Relaxed structures: TiSiO4

In TiSiO4, every Ti atom was replaced by Zr or Hf. Each began in the structure of TiSiO4, and the atoms and the lattice relaxed within its symmetry.

TiSiO4 (P63mc), relaxed in GAM (VASP):
{"group": "P6_3mc", "cell": {"a": 5.594, "c": 9.105}, "sites": [["O", "2b", "1/3", "2/3", 0.26], ["O", "6c", 0.0185, 0.5093, 0.4968], ["Si", "2b", "1/3", "2/3", 0.4377], ["Ti", "2b", "1/3", "2/3", 0.0619]]}

ZrSiO4 (P63mc), relaxed in r2SCAN (VASP):
{"group": "P6_3mc", "cell": {"a": 5.837, "c": 9.501}, "sites": [["O", "2b", "1/3", "2/3", 0.267], ["O", "6c", 0.0309, 0.5154, 0.4945], ["Si", "2b", "1/3", "2/3", 0.4376], ["Zr", "2b", "1/3", "2/3", 0.0619]]}

ZrSiO4 (P63mc), relaxed in GAM (VASP):
{"group": "P6_3mc", "cell": {"a": 5.83, "c": 9.501}, "sites": [["O", "2b", "1/3", "2/3", 0.2671], ["O", "6c", 0.0309, 0.5154, 0.4944], ["Si", "2b", "1/3", "2/3", 0.4376], ["Zr", "2b", "1/3", "2/3", 0.0621]]}

HfSiO4 (P63mc), relaxed in r2SCAN (VASP):
{"group": "P6_3mc", "cell": {"a": 5.794, "c": 9.43}, "sites": [["Hf", "2b", "1/3", "2/3", 0.0619], ["O", "2b", "1/3", "2/3", 0.2659], ["O", "6c", 0.029, 0.5145, 0.4948], ["Si", "2b", "1/3", "2/3", 0.4377]]}

HfSiO4 (P63mc), relaxed in GAM (VASP):
{"group": "P6_3mc", "cell": {"a": 5.793, "c": 9.438}, "sites": [["Hf", "2b", "1/3", "2/3", 0.0621], ["O", "2b", "1/3", "2/3", 0.2662], ["O", "6c", 0.0293, 0.5146, 0.4947], ["Si", "2b", "1/3", "2/3", 0.4376]]}

HfSiO4 (P63mc), held on the lattice of TiSiO4, relaxed in r2SCAN (VASP):
{"group": "P6_3mc", "cell": {"a": 5.588, "c": 9.105}, "sites": [["Hf", "2b", "1/3", "2/3", 0.0619], ["O", "2b", "1/3", "2/3", 0.2657], ["O", "6c", 0.0287, 0.5144, 0.4949], ["Si", "2b", "1/3", "2/3", 0.4375]]}

HfSiO4 (P63mc), held on the lattice of TiSiO4, relaxed in GAM (VASP):
{"group": "P6_3mc", "cell": {"a": 5.594, "c": 9.104}, "sites": [["Hf", "2b", "1/3", "2/3", 0.0618], ["O", "2b", "1/3", "2/3", 0.2658], ["O", "6c", 0.029, 0.5145, 0.4949], ["Si", "2b", "1/3", "2/3", 0.4376]]}
